Crystal record: K2RuBr6 (C2/m)

The starting structure is a calculated one from the Open Quantum Materials Database.

Structure relaxed by HSE06 in our DFT code. Relaxed separately: r2SCAN (our DFT code), the machine-learned potential PET-OMat-S and r2SCAN+D3(BJ) (our DFT code).

Computing times, on virtual CPUs of a shared AMD EPYC server
Method | k-points | One run
HSE06 (our DFT code) | 5×5×5 | 4.3 min on 8 CPUs
r2SCAN (our DFT code) | 5×5×5 | 73 s on 2 CPUs
r2SCAN+D3(BJ) (our DFT code) | 5×5×5 | 63 s on 2 CPUs
v2-sregTM (VASP) | 5×5×5 | not given
PET-OMat-S | n/a | under 1 s on 1 CPU
PBEsol+DMFT (w2dynamics) | 6×6×6 | not given
One run is the wall time to compute the 9-atom cell from scratch, at fixed geometry with those k-points, plus any analysis of its bands, orbitals and charges, which differs between methods. DMFT's k-points and times are for primitive cells, which can have fewer atoms, and one run covers its bands and all the iterations of its loop.

The formation energy's elemental references include the Br2 molecule. Bulk K2RuBr6 was computed with parallel spins. At its relaxed geometry under PBEsol, the lower of two antiparallel starts ends within 15 meV per magnetic atom, so the true order is left open. That test may not hold for HSE06, which finds much larger moments.

The crystal is monoclinic (C2/m). Its primitive cell in fractional coordinates:
a, b, c = 7.33, 7.33, 7.691 Å; α, β, γ = 121.19°, 121.19°, 61.99°
K 0.2493 0.2493 0.7482
K 0.7507 0.7507 0.2518
Br 0.2417 0.2417 0.2947
Br 0.7583 0.7583 0.7053
Br 0.7973 0.2636 0.8031
Br 0.2027 0.7364 0.1969
Br 0.7364 0.2027 0.1969
Br 0.2636 0.7973 0.8031
Ru 0 0 0

Property | HSE06 | r2SCAN | PET-OMat-S | r2SCAN+D3(BJ)
Band gap (eV) | 1.51 | 0.21 | n/a | 0.16
Formation energy (eV/atom) | −1.158 | −1.259 | −1.091 | −1.326
Spin moment per atom (μB) | 0.22 | 0.22 | n/a | 0.22
Volume per atom (Å³) | 32.30 | 30.93 | 32.55 | 29.74

The hybrid HSE06 in the program VASP has no result, as it failed a test of convergence. Dynamical mean-field theory (PBEsol+DMFT in w2dynamics; U = 4.8 eV and J = 0.62 eV on Ru d; a static U of 3 eV on Br p) describes the paramagnet at 600 K. Such results depend on U and J, and a gap is typically 0.6 eV off. The paramagnet is an insulator, whose states are 64% Ru d just below the gap and 78% just above. It has a gap of about 0.4 eV and unscreened d moments of up to 1.8 μB.

At 0 K, PBEsol in our DFT code finds a vibration that is very soft or unstable.